Relaxed structures: Ba2ZnNAs

In Ba2ZnNAs, one Zn atom in 8 was replaced by Al, Cu or In. All runs used one cell of 40 atoms, in which the atoms and the lattice relaxed.

Ba2ZnNAs (P21/m), relaxed in HSE03:
{"group": "P2_1/m", "cell": {"a": 7.182, "b": 4.196, "c": 9.178, "beta": 108.45}, "sites": [["As", "2e", 0.3397, 0.25, 0.6991], ["Ba", "2e", 0.1852, 0.75, 0.3775], ["Ba", "2e", 0.2052, 0.75, 0.9636], ["N", "2e", 0.1751, 0.25, 0.1724], ["Zn", "2e", 0.458, 0.25, 0.2489]]}

Al substituting for Zn in Ba2ZnNAs (P21/m), 1 in 8, spin-polarized, relaxed in r2SCAN:
40
Lattice="4.2213 0 8.7414 -7.1677 8.3568 0.0138 -7.1677 -8.3568 0.0138" pbc="T T T"
Ba -8.763 1.044 0.347
Ba -1.597 1.008 0.346
Ba -8.763 5.224 0.347
Ba -8.764 -3.097 0.359
N -6.4 -7.311 1.507
N -6.4 -3.135 1.507
N -6.411 1.041 1.55
N -6.411 5.227 1.55
Zn -4.596 -3.14 2.165
Zn -4.598 1.048 2.184
Zn -11.764 1.051 2.179
Zn -4.598 5.22 2.184
As -3.318 -5.223 2.616
As -10.486 -1.045 2.642
As -3.318 -1.044 2.628
As -3.31 3.134 2.617
Ba -6.949 -5.223 3.259
Ba 0.254 -1.051 3.305
Ba -6.914 -1.038 3.319
Ba -6.936 3.134 3.348
Ba -3.143 -3.09 5.406
Ba -10.31 1.001 5.419
Ba -3.177 1.062 5.449
Ba -3.177 5.205 5.449
As 0.397 1.071 6.142
As -6.771 -3.16 6.156
As -6.808 1.033 6.16
As -6.808 5.235 6.16
Al -5.518 -5.223 6.579
Zn 1.674 -1.059 6.583
Zn -5.494 -1.03 6.597
Zn -5.525 3.134 6.609
N -3.831 -5.223 7.196
N -3.689 -1.054 7.222
N -3.719 3.134 7.247
N -3.689 7.321 7.222
Ba -1.383 -5.223 8.426
Ba -1.353 -1.044 8.445
Ba -8.52 -1.046 8.458
Ba -1.396 3.134 8.492

Al substituting for Zn in Ba2ZnNAs (P21/m), 1 in 8, spin-polarized, relaxed in PBEsol:
40
Lattice="4.2173 0 8.604 -7.1005 8.2729 -0.0156 -7.1005 -8.2729 -0.0156" pbc="T T T"
Ba -8.686 -3.068 0.321
Ba -8.686 1.033 0.31
Ba -1.585 0.999 0.336
Ba -8.686 5.172 0.31
N -6.351 -7.237 1.453
N -6.351 -3.104 1.453
N -6.364 1.031 1.491
N -6.364 5.174 1.491
Zn -4.558 -3.108 2.121
Zn -11.658 1.04 2.106
Zn -4.56 1.037 2.134
Zn -4.56 5.168 2.134
As -3.286 -5.171 2.579
As -10.386 -1.035 2.564
As -3.285 -1.033 2.579
As -3.275 3.102 2.563
Ba -6.887 -5.171 3.184
Ba -6.85 -1.028 3.239
Ba 0.25 -1.04 3.254
Ba -6.871 3.102 3.267
Ba -3.074 -3.062 5.294
Ba -10.174 0.994 5.278
Ba -3.111 1.05 5.33
Ba -3.111 5.154 5.33
As -6.683 -3.117 6.007
As -6.71 1.024 6.012
As 0.418 1.048 6.022
As -6.71 5.18 6.012
Al -5.427 -5.171 6.428
Zn -5.402 -1.021 6.447
Zn 1.698 -1.048 6.463
Zn -5.432 3.102 6.46
N -3.737 -5.171 7.059
N -3.608 -1.045 7.085
N -3.636 3.102 7.108
N -3.608 7.25 7.085
Ba -1.327 -5.171 8.267
Ba -8.4 -1.034 8.269
Ba -1.299 -1.034 8.285
Ba -1.34 3.102 8.327

Cu substituting for Zn in Ba2ZnNAs (P21/m), 1 in 8, relaxed in r2SCAN:
40
Lattice="4.2306 0 8.7454 -7.1677 8.313 0.0062 -7.1677 -8.313 0.0062" pbc="T T T"
Ba -8.775 -3.149 0.323
Ba -8.752 1.035 0.322
Ba -1.607 1.071 0.317
Ba -8.752 5.199 0.322
N -6.4 -7.276 1.514
N -6.4 -3.115 1.514
N -6.401 1.035 1.512
N -6.401 5.2 1.512
Zn -4.601 -3.113 2.17
Zn -11.768 1.034 2.177
Zn -4.607 1.034 2.182
Zn -4.607 5.2 2.182
As -3.303 -5.196 2.604
As -10.478 -1.039 2.638
As -3.31 -1.039 2.632
As -3.325 3.117 2.656
Ba -6.954 -1.049 3.315
Ba 0.214 -1.029 3.309
Ba -6.941 3.117 3.302
Ba -6.915 -5.196 3.358
Ba -3.206 -3.153 5.433
Ba -3.155 1.025 5.433
Ba -10.374 1.074 5.439
Ba -3.155 5.209 5.433
As -6.784 -3.159 6.13
As -6.794 1.034 6.118
As 0.384 1.08 6.124
As -6.794 5.201 6.118
Cu -5.46 -5.196 6.618
Zn -5.506 -1.064 6.583
Zn 1.661 -1.015 6.577
Zn -5.488 3.117 6.574
N -3.714 -1.045 7.248
N -3.697 3.117 7.238
N -3.714 7.279 7.248
N -3.694 -5.196 7.26
Ba -1.331 -5.196 8.449
Ba -8.524 -1.03 8.435
Ba -1.357 -1.049 8.429
Ba -1.31 3.117 8.409

Cu substituting for Zn in Ba2ZnNAs (P21/m), 1 in 8, relaxed in PBEsol:
40
Lattice="4.2107 0 8.6236 -7.0932 8.2216 -0.0137 -7.0932 -8.2216 -0.0137" pbc="T T T"
Ba -8.693 -3.116 0.295
Ba -8.67 1.023 0.297
Ba -1.6 1.06 0.309
Ba -8.67 5.143 0.297
N -6.348 -7.198 1.465
N -6.348 -3.079 1.465
N -6.348 1.023 1.464
N -6.348 5.143 1.464
Zn -4.56 -3.078 2.135
Zn -11.653 1.023 2.121
Zn -4.566 1.022 2.149
Zn -4.566 5.144 2.149
As -3.265 -5.138 2.567
As -10.366 -1.027 2.59
As -3.273 -1.028 2.603
As -3.289 3.083 2.63
Ba -6.888 -1.039 3.249
Ba -6.876 3.083 3.236
Ba -6.851 -5.138 3.286
Ba 0.205 -1.016 3.263
Ba -3.147 -3.121 5.34
Ba -3.091 1.014 5.34
Ba -10.241 1.065 5.326
Ba -3.091 5.153 5.34
As -6.685 -3.131 5.999
As -6.702 1.023 5.984
As 0.408 1.076 6.013
As -6.702 5.143 5.984
Zn -5.399 3.083 6.446
Cu -5.374 -5.138 6.496
Zn -5.42 -1.051 6.455
Zn 1.673 -1.005 6.469
N -3.639 -1.03 7.135
N -3.62 3.083 7.126
N -3.639 7.196 7.135
N -3.617 -5.138 7.151
Ba -1.286 -5.138 8.309
Ba -8.403 -1.018 8.279
Ba -1.31 -1.037 8.293
Ba -1.264 3.083 8.275

Cu substituting for Zn in Ba2ZnNAs (P21/m), 1 in 8, relaxed in HSE06:
40
Lattice="4.2592 0 8.7304 -7.1905 8.3235 -0.0063 -7.1905 -8.3235 -0.0063" pbc="T T T"
Ba -8.786 -3.158 0.302
Ba -8.764 1.037 0.304
Ba -1.595 1.078 0.309
Ba -8.764 5.206 0.304
N -6.428 -7.287 1.504
N -6.428 -3.117 1.504
N -6.43 1.036 1.498
N -6.43 5.207 1.498
Zn -4.62 -3.115 2.16
Zn -11.81 1.034 2.154
Zn -4.627 1.035 2.17
Zn -4.627 5.208 2.17
As -3.306 -5.202 2.592
As -10.502 -1.04 2.614
As -3.312 -1.04 2.62
As -3.33 3.121 2.646
Ba -6.936 -5.202 3.324
Ba -6.979 -1.049 3.281
Ba 0.212 -1.032 3.288
Ba -6.964 3.121 3.268
Ba -3.204 -3.162 5.43
Ba -3.147 1.026 5.423
Ba -10.394 1.081 5.424
Ba -3.147 5.217 5.423
As -6.804 -3.161 6.1
As -6.812 1.035 6.087
As 0.386 1.08 6.106
As -6.812 5.208 6.087
Zn -5.481 3.121 6.543
Cu -5.459 -5.202 6.591
Zn -5.502 -1.062 6.556
Zn 1.689 -1.019 6.562
N -3.668 -5.202 7.24
N -3.703 -1.046 7.222
N -3.684 3.121 7.211
N -3.703 7.288 7.222
Ba -1.332 -5.202 8.426
Ba -1.363 -1.053 8.407
Ba -8.554 -1.028 8.4
Ba -1.316 3.121 8.386

In substituting for Zn in Ba2ZnNAs (P21/m), 1 in 8, relaxed in r2SCAN:
40
Lattice="4.2159 0 8.7524 -7.1862 8.3999 0.0273 -7.1862 -8.3999 0.0273" pbc="T T T"
Ba -8.784 -3.152 0.345
Ba -1.598 1.052 0.317
Ba -8.78 1.044 0.359
Ba -8.78 5.256 0.359
N -6.41 -7.365 1.548
N -6.41 -3.135 1.548
N -6.423 1.051 1.548
N -6.423 5.249 1.548
Zn -4.608 -3.15 2.207
Zn -11.794 1.05 2.235
Zn -4.618 1.051 2.198
Zn -4.618 5.249 2.198
As -3.306 -5.25 2.607
As -3.335 3.15 2.646
As -10.512 -1.054 2.68
As -3.326 -1.046 2.653
Ba -6.994 -5.25 3.228
Ba 0.235 -1.053 3.307
Ba -6.951 -1.047 3.335
Ba -6.952 3.15 3.355
Ba -3.113 -3.086 5.43
Ba -10.299 0.986 5.458
Ba -3.221 1.063 5.469
Ba -3.221 5.237 5.469
As -6.939 -3.021 6.196
As 0.247 0.921 6.168
As -6.821 1.054 6.17
As -6.821 5.246 6.17
In -5.547 -5.25 6.365
Zn 1.659 -1.073 6.601
Zn -5.527 -1.027 6.628
Zn -5.542 3.15 6.64
N -3.722 -1.074 7.257
N -3.737 3.15 7.292
N -3.722 7.374 7.257
N -3.695 -5.25 7.378
Ba -1.346 -5.25 8.477
Ba -1.391 -1.071 8.487
Ba -8.577 -1.029 8.514
Ba -1.406 3.15 8.495

In substituting for Zn in Ba2ZnNAs (P21/m), 1 in 8, relaxed in PBEsol:
40
Lattice="4.2175 0 8.6185 -7.1116 8.3183 -0.0104 -7.1116 -8.3183 -0.0104" pbc="T T T"
Ba -8.692 -3.111 0.307
Ba -8.702 1.034 0.314
Ba -1.58 1.031 0.318
Ba -8.702 5.204 0.314
N -6.356 -7.29 1.48
N -6.356 -3.107 1.48
N -6.367 1.048 1.478
N -6.367 5.191 1.478
Zn -4.572 1.045 2.142
Zn -4.572 5.194 2.142
Zn -4.569 -3.118 2.164
Zn -11.681 1.039 2.153
As -3.285 -5.199 2.588
As -10.404 -1.046 2.588
As -3.292 -1.033 2.599
As -3.291 3.119 2.587
Ba -6.93 -5.199 3.149
Ba 0.232 -1.053 3.25
Ba -6.88 -1.027 3.24
Ba -6.882 3.119 3.271
Ba -3.033 -3.059 5.317
Ba -10.145 0.979 5.307
Ba -3.145 1.053 5.347
Ba -3.145 5.186 5.347
As -6.811 -2.987 6.003
As 0.301 0.907 6.013
As -6.708 1.04 6.01
As -6.708 5.199 6.01
In -5.465 -5.199 6.27
Zn 1.699 -1.063 6.479
Zn -5.413 -1.017 6.469
Zn -5.441 3.119 6.484
N -3.62 -1.059 7.116
N -3.62 7.298 7.116
N -3.585 -5.199 7.192
N -3.646 3.119 7.15
Ba -1.282 -5.199 8.316
Ba -1.319 -1.056 8.321
Ba -8.43 -1.024 8.311
Ba -1.349 3.119 8.336

In substituting for Zn in Ba2ZnNAs (P21/m), 1 in 8, relaxed in HSE06:
40
Lattice="4.234 0 8.746 -7.2002 8.402 0.0192 -7.2002 -8.402 0.0192" pbc="T T T"
Ba -8.788 -3.155 0.33
Ba -8.783 1.046 0.345
Ba -1.588 1.055 0.311
Ba -8.783 5.255 0.345
N -6.434 -7.364 1.536
N -6.434 -3.139 1.536
N -6.446 1.049 1.539
N -6.446 5.253 1.539
Zn -4.622 -3.153 2.2
Zn -11.823 1.052 2.219
Zn -4.632 1.051 2.194
Zn -4.632 5.251 2.194
As -3.308 -5.251 2.609
As -3.334 3.151 2.644
As -10.527 -1.053 2.671
As -3.327 -1.047 2.652
Ba -7.005 -5.251 3.213
Ba 0.233 -1.052 3.289
Ba -6.967 -1.048 3.308
Ba -6.971 3.151 3.328
Ba -3.108 -3.085 5.429
Ba -10.309 0.985 5.448
Ba -3.214 1.063 5.471
Ba -3.214 5.239 5.471
As -6.831 1.051 6.147
As -6.831 5.25 6.147
As -6.942 -3.036 6.177
As 0.258 0.936 6.158
In -5.542 -5.251 6.361
Zn 1.678 -1.069 6.591
Zn -5.522 -1.032 6.61
Zn -5.538 3.151 6.619
N -3.71 -1.076 7.247
N -3.71 7.378 7.247
N -3.725 3.151 7.278
N -3.693 -5.251 7.363
Ba -1.355 -5.251 8.462
Ba -1.397 -1.073 8.477
Ba -8.597 -1.028 8.496
Ba -1.409 3.151 8.484
